Relaxed structures: K2BaPtO4

In K2BaPtO4, every K atom was replaced by Na, Rb, Cs or Tl. Each began in the structure of K2BaPtO4, and the atoms and the lattice relaxed within its symmetry.

K2BaPtO4 (I-4m2), relaxed in optB88-vdW (VASP):
{"group": "I-4m2", "cell": {"a": 6.327, "c": 6.948}, "sites": [["Ba", "2b", 0, 0, 0.5], ["K", "2a", 0, 0, 0], ["K", "2d", 0, 0.5, 0.75], ["O", "8h", 0.2175, 0.2825, 0.25], ["Pt", "2c", 0, 0.5, 0.25]]}

K2BaPtO4 (I-4m2), relaxed in r2SCAN+D3(BJ)-ATM (our DFT code):
{"group": "I-4m2", "cell": {"a": 6.273, "c": 6.954}, "sites": [["Ba", "2b", 0, 0, 0.5], ["K", "2a", 0, 0, 0], ["K", "2d", 0, 0.5, 0.75], ["O", "8h", 0.2167, 0.2833, 0.25], ["Pt", "2c", 0, 0.5, 0.25]]}

K2BaPtO4 (I-4m2), relaxed in HSE03 (our DFT code):
{"group": "I-4m2", "cell": {"a": 6.263, "c": 7.14}, "sites": [["Ba", "2b", 0, 0, 0.5], ["K", "2a", 0, 0, 0], ["K", "2d", 0, 0.5, 0.75], ["O", "8h", 0.2151, 0.2849, 0.25], ["Pt", "2c", 0, 0.5, 0.25]]}

K2BaPtO4 (I-4m2), relaxed in HSE06 (our DFT code):
{"group": "I-4m2", "cell": {"a": 6.261, "c": 7.138}, "sites": [["Ba", "2b", 0, 0, 0.5], ["K", "2a", 0, 0, 0], ["K", "2d", 0, 0.5, 0.75], ["O", "8h", 0.215, 0.285, 0.25], ["Pt", "2c", 0, 0.5, 0.25]]}

K2BaPtO4 (I-4m2), relaxed in AM05 (SIESTA):
{"group": "I-4m2", "cell": {"a": 6.305, "c": 7.053}, "sites": [["Ba", "2b", 0, 0, 0.5], ["K", "2a", 0, 0, 0], ["K", "2d", 0, 0.5, 0.75], ["O", "8h", 0.2164, 0.2836, 0.25], ["Pt", "2c", 0, 0.5, 0.25]]}

Na2BaPtO4 (I-4m2), relaxed in PBEsol (our DFT code) (doubtful: two programs disagree under PBEsol):
{"group": "I-4m2", "cell": {"a": 5.909, "c": 6.881}, "sites": [["Ba", "2b", 0, 0, 0.5], ["Na", "2a", 0, 0, 0], ["Na", "2d", 0, 0.5, 0.75], ["O", "8h", 0.2297, 0.2703, 0.25], ["Pt", "2c", 0, 0.5, 0.25]]}

Na2BaPtO4 (I-4m2), relaxed in OFR2 (VASP):
{"group": "I-4m2", "cell": {"a": 5.915, "c": 6.839}, "sites": [["Ba", "2b", 0, 0, 0.5], ["Na", "2a", 0, 0, 0], ["Na", "2d", 0, 0.5, 0.75], ["O", "8h", 0.2309, 0.2691, 0.25], ["Pt", "2c", 0, 0.5, 0.25]]}

Na2BaPtO4 (I-4m2), relaxed in r2SCAN+D3(BJ)-ATM (our DFT code):
{"group": "I-4m2", "cell": {"a": 5.911, "c": 6.9}, "sites": [["Ba", "2b", 0, 0, 0.5], ["Na", "2a", 0, 0, 0], ["Na", "2d", 0, 0.5, 0.75], ["O", "8h", 0.2301, 0.2699, 0.25], ["Pt", "2c", 0, 0.5, 0.25]]}

Na2BaPtO4 (I-4m2), relaxed in HSE03 (our DFT code):
{"group": "I-4m2", "cell": {"a": 5.903, "c": 7.043}, "sites": [["Ba", "2b", 0, 0, 0.5], ["Na", "2a", 0, 0, 0], ["Na", "2d", 0, 0.5, 0.75], ["O", "8h", 0.2283, 0.2717, 0.25], ["Pt", "2c", 0, 0.5, 0.25]]}

Na2BaPtO4 (I-4m2), relaxed in HSE06 (our DFT code):
{"group": "I-4m2", "cell": {"a": 5.9, "c": 7.043}, "sites": [["Ba", "2b", 0, 0, 0.5], ["Na", "2a", 0, 0, 0], ["Na", "2d", 0, 0.5, 0.75], ["O", "8h", 0.2282, 0.2718, 0.25], ["Pt", "2c", 0, 0.5, 0.25]]}

Na2BaPtO4 (I-4m2), relaxed in AM05 (SIESTA):
{"group": "I-4m2", "cell": {"a": 5.969, "c": 6.956}, "sites": [["Ba", "2b", 0, 0, 0.5], ["Na", "2a", 0, 0, 0], ["Na", "2d", 0, 0.5, 0.75], ["O", "8h", 0.2286, 0.2714, 0.25], ["Pt", "2c", 0, 0.5, 0.25]]}

Rb2BaPtO4 (I-4m2), relaxed in r2SCAN+D3(BJ)-ATM (our DFT code):
{"group": "I-4m2", "cell": {"a": 6.448, "c": 7.071}, "sites": [["Ba", "2b", 0, 0, 0.5], ["O", "8h", 0.2109, 0.2891, 0.25], ["Pt", "2c", 0, 0.5, 0.25], ["Rb", "2a", 0, 0, 0], ["Rb", "2d", 0, 0.5, 0.75]]}

Rb2BaPtO4 (I-4m2), relaxed in HSE03 (our DFT code):
{"group": "I-4m2", "cell": {"a": 6.435, "c": 7.25}, "sites": [["Ba", "2b", 0, 0, 0.5], ["O", "8h", 0.2095, 0.2905, 0.25], ["Pt", "2c", 0, 0.5, 0.25], ["Rb", "2a", 0, 0, 0], ["Rb", "2d", 0, 0.5, 0.75]]}

Rb2BaPtO4 (I-4m2), relaxed in HSE06 (our DFT code):
{"group": "I-4m2", "cell": {"a": 6.433, "c": 7.247}, "sites": [["Ba", "2b", 0, 0, 0.5], ["O", "8h", 0.2094, 0.2906, 0.25], ["Pt", "2c", 0, 0.5, 0.25], ["Rb", "2a", 0, 0, 0], ["Rb", "2d", 0, 0.5, 0.75]]}

Rb2BaPtO4 (I-4m2), relaxed in AM05 (SIESTA):
{"group": "I-4m2", "cell": {"a": 6.472, "c": 7.156}, "sites": [["Ba", "2b", 0, 0, 0.5], ["O", "8h", 0.2109, 0.2891, 0.25], ["Pt", "2c", 0, 0.5, 0.25], ["Rb", "2a", 0, 0, 0], ["Rb", "2d", 0, 0.5, 0.75]]}

Cs2BaPtO4 (I-4m2), unstable to distortion according to a learned potential, relaxed in PBEsol (our DFT code):
{"group": "I-4m2", "cell": {"a": 6.598, "c": 7.231}, "sites": [["Ba", "2b", 0, 0, 0.5], ["Cs", "2a", 0, 0, 0], ["Cs", "2d", 0, 0.5, 0.75], ["O", "8h", 0.206, 0.294, 0.25], ["Pt", "2c", 0, 0.5, 0.25]]}

Cs2BaPtO4 (I-4m2), unstable to distortion according to a learned potential, relaxed in OFR2 (VASP):
{"group": "I-4m2", "cell": {"a": 6.628, "c": 7.224}, "sites": [["Ba", "2b", 0, 0, 0.5], ["Cs", "2a", 0, 0, 0], ["Cs", "2d", 0, 0.5, 0.75], ["O", "8h", 0.2064, 0.2936, 0.25], ["Pt", "2c", 0, 0.5, 0.25]]}

Cs2BaPtO4 (I-4m2), unstable to distortion according to a learned potential, relaxed in r2SCAN+D3(BJ)-ATM (our DFT code):
{"group": "I-4m2", "cell": {"a": 6.654, "c": 7.285}, "sites": [["Ba", "2b", 0, 0, 0.5], ["Cs", "2a", 0, 0, 0], ["Cs", "2d", 0, 0.5, 0.75], ["O", "8h", 0.2047, 0.2953, 0.25], ["Pt", "2c", 0, 0.5, 0.25]]}

Cs2BaPtO4 (I-4m2), unstable to distortion according to a learned potential, relaxed in HSE03 (our DFT code):
{"group": "I-4m2", "cell": {"a": 6.64, "c": 7.431}, "sites": [["Ba", "2b", 0, 0, 0.5], ["Cs", "2a", 0, 0, 0], ["Cs", "2d", 0, 0.5, 0.75], ["O", "8h", 0.2034, 0.2966, 0.25], ["Pt", "2c", 0, 0.5, 0.25]]}

Cs2BaPtO4 (I-4m2), unstable to distortion according to a learned potential, relaxed in HSE06 (our DFT code):
{"group": "I-4m2", "cell": {"a": 6.638, "c": 7.428}, "sites": [["Ba", "2b", 0, 0, 0.5], ["Cs", "2a", 0, 0, 0], ["Cs", "2d", 0, 0.5, 0.75], ["O", "8h", 0.2033, 0.2967, 0.25], ["Pt", "2c", 0, 0.5, 0.25]]}

Cs2BaPtO4 (I-4m2), unstable to distortion according to a learned potential, relaxed in AM05 (SIESTA):
{"group": "I-4m2", "cell": {"a": 6.652, "c": 7.328}, "sites": [["Ba", "2b", 0, 0, 0.5], ["Cs", "2a", 0, 0, 0], ["Cs", "2d", 0, 0.5, 0.75], ["O", "8h", 0.2054, 0.2946, 0.25], ["Pt", "2c", 0, 0.5, 0.25]]}

Tl2BaPtO4 (I-4m2), unstable to distortion according to a learned potential, relaxed in optB88-vdW (VASP):
{"group": "I-4m2", "cell": {"a": 6.448, "c": 6.888}, "sites": [["Ba", "2b", 0, 0, 0.5], ["O", "8h", 0.2151, 0.2849, 0.25], ["Pt", "2c", 0, 0.5, 0.25], ["Tl", "2a", 0, 0, 0], ["Tl", "2d", 0, 0.5, 0.75]]}

Tl2BaPtO4 (I-4m2), unstable to distortion according to a learned potential, relaxed in r2SCAN+D3(BJ)-ATM (our DFT code):
{"group": "I-4m2", "cell": {"a": 6.386, "c": 6.863}, "sites": [["Ba", "2b", 0, 0, 0.5], ["O", "8h", 0.2146, 0.2854, 0.25], ["Pt", "2c", 0, 0.5, 0.25], ["Tl", "2a", 0, 0, 0], ["Tl", "2d", 0, 0.5, 0.75]]}

Tl2BaPtO4 (I-4m2), unstable to distortion according to a learned potential, relaxed in HSE03 (our DFT code):
{"group": "I-4m2", "cell": {"a": 6.377, "c": 7.026}, "sites": [["Ba", "2b", 0, 0, 0.5], ["O", "8h", 0.2131, 0.2869, 0.25], ["Pt", "2c", 0, 0.5, 0.25], ["Tl", "2a", 0, 0, 0], ["Tl", "2d", 0, 0.5, 0.75]]}

Tl2BaPtO4 (I-4m2), unstable to distortion according to a learned potential, relaxed in HSE06 (our DFT code):
{"group": "I-4m2", "cell": {"a": 6.376, "c": 7.041}, "sites": [["Ba", "2b", 0, 0, 0.5], ["O", "8h", 0.2128, 0.2872, 0.25], ["Pt", "2c", 0, 0.5, 0.25], ["Tl", "2a", 0, 0, 0], ["Tl", "2d", 0, 0.5, 0.75]]}

Tl2BaPtO4 (I-4m2), unstable to distortion according to a learned potential, relaxed in AM05 (SIESTA):
{"group": "I-4m2", "cell": {"a": 6.407, "c": 6.911}, "sites": [["Ba", "2b", 0, 0, 0.5], ["O", "8h", 0.2141, 0.2859, 0.25], ["Pt", "2c", 0, 0.5, 0.25], ["Tl", "2a", 0, 0, 0], ["Tl", "2d", 0, 0.5, 0.75]]}

Rb2BaPtO4 (I-4m2), held on the lattice of K2BaPtO4, relaxed in r2SCAN (our DFT code):
{"group": "I-4m2", "cell": {"a": 6.289, "c": 7.01}, "sites": [["Ba", "2b", 0, 0, 0.5], ["O", "8h", 0.2143, 0.2857, 0.25], ["Pt", "2c", 0, 0.5, 0.25], ["Rb", "2a", 0, 0, 0], ["Rb", "2d", 0, 0.5, 0.75]]}

Rb2BaPtO4 (I-4m2), held on the lattice of K2BaPtO4, relaxed in PBEsol (our DFT code):
{"group": "I-4m2", "cell": {"a": 6.249, "c": 6.95}, "sites": [["Ba", "2b", 0, 0, 0.5], ["O", "8h", 0.2153, 0.2847, 0.25], ["Pt", "2c", 0, 0.5, 0.25], ["Rb", "2a", 0, 0, 0], ["Rb", "2d", 0, 0.5, 0.75]]}

Rb2BaPtO4 (I-4m2), held on the lattice of K2BaPtO4, relaxed in OFR2 (VASP):
{"group": "I-4m2", "cell": {"a": 6.269, "c": 6.907}, "sites": [["Ba", "2b", 0, 0, 0.5], ["O", "8h", 0.2158, 0.2842, 0.25], ["Pt", "2c", 0, 0.5, 0.25], ["Rb", "2a", 0, 0, 0], ["Rb", "2d", 0, 0.5, 0.75]]}

Rb2BaPtO4 (I-4m2), held on the lattice of K2BaPtO4, relaxed in r2SCAN+D3(BJ)-ATM (our DFT code):
{"group": "I-4m2", "cell": {"a": 6.273, "c": 6.954}, "sites": [["Ba", "2b", 0, 0, 0.5], ["O", "8h", 0.2147, 0.2853, 0.25], ["Pt", "2c", 0, 0.5, 0.25], ["Rb", "2a", 0, 0, 0], ["Rb", "2d", 0, 0.5, 0.75]]}

Rb2BaPtO4 (I-4m2), held on the lattice of K2BaPtO4, relaxed in HSE03 (our DFT code):
{"group": "I-4m2", "cell": {"a": 6.263, "c": 7.14}, "sites": [["Ba", "2b", 0, 0, 0.5], ["O", "8h", 0.2134, 0.2866, 0.25], ["Pt", "2c", 0, 0.5, 0.25], ["Rb", "2a", 0, 0, 0], ["Rb", "2d", 0, 0.5, 0.75]]}

Rb2BaPtO4 (I-4m2), held on the lattice of K2BaPtO4, relaxed in HSE06 (our DFT code):
{"group": "I-4m2", "cell": {"a": 6.261, "c": 7.138}, "sites": [["Ba", "2b", 0, 0, 0.5], ["O", "8h", 0.2133, 0.2867, 0.25], ["Pt", "2c", 0, 0.5, 0.25], ["Rb", "2a", 0, 0, 0], ["Rb", "2d", 0, 0.5, 0.75]]}

Rb2BaPtO4 (I-4m2), held on the lattice of K2BaPtO4, relaxed in AM05 (SIESTA):
{"group": "I-4m2", "cell": {"a": 6.305, "c": 7.053}, "sites": [["Ba", "2b", 0, 0, 0.5], ["O", "8h", 0.2146, 0.2854, 0.25], ["Pt", "2c", 0, 0.5, 0.25], ["Rb", "2a", 0, 0, 0], ["Rb", "2d", 0, 0.5, 0.75]]}
